Crystal record: HfAlNbN3 (P3m1)

This crystal was built from HfTiNbN3 (P3m1; itself made from TiN by substitution) by replacing Ti by Al.

Structure relaxed by r2SCAN in our DFT code. Also run on that structure: RPA@r2SCAN (VASP). Relaxed separately: the machine-learned potential PET-OMat-S.

Computing times, on virtual CPUs of a shared Intel Xeon server
Method | k-points | One run
r2SCAN (our DFT code) | 14×14×5 | 2.2 min on 1 CPU
r2SCAN (VASP) | 14×14×5 | not given
r2SCAN-L (VASP) | 14×14×5 | not given
HSE06 (our DFT code) | 11×11×4 | 7.9 min on 2 CPUs
RPA@r2SCAN (VASP) | n/a | not given
PET-OMat-S | n/a | under 1 s on 1 CPU
One run is the wall time to compute the 6-atom cell from scratch, at fixed geometry with those k-points, plus any analysis of its bands, orbitals and charges, which differs between methods. The RPA's time for a cell covers about twenty starts of its program, on the primitive cell and several k-meshes, which count as one run.

The RPA's numerical error is about 5 meV per atom in a crystal with a clear gap and 15 in one without, or at times three times that, so it doesn't resolve smaller differences. The density of states is a broadened average over interpolated bands, and can be 20% or more from the value at the Fermi level itself.

Formation energy (eV/atom): r2SCAN gives −1.390, RPA@r2SCAN gives −1.333, PET-OMat-S gives −1.275
Volume per atom (Å³): r2SCAN gives 10.37, PET-OMat-S gives 10.52
Bulk modulus (GPa): PET-OMat-S gives 249
Density of states at E_F (states/eV per atom): r2SCAN gives 0.17

It has no band gap in r2SCAN, and the states at the Fermi level are mainly Nb d. It has none in HSE06 either.

At 0 K, PET-OMat-S finds it unstable, with imaginary vibration in a supercell of 24 atoms (down to 133i cm⁻¹).

The crystal is trigonal (P3m1). Its primitive cell in fractional coordinates:
a, b, c = 3.069, 3.069, 7.625 Å; α, β, γ = 90°, 90°, 120°
N 0.3333 0.6667 0.8484
N 0 0 0.5067
N 0.6667 0.3333 0.1403
Al 0 0 0.0042
Nb 0.3333 0.6667 0.337
Hf 0.6667 0.3333 0.6634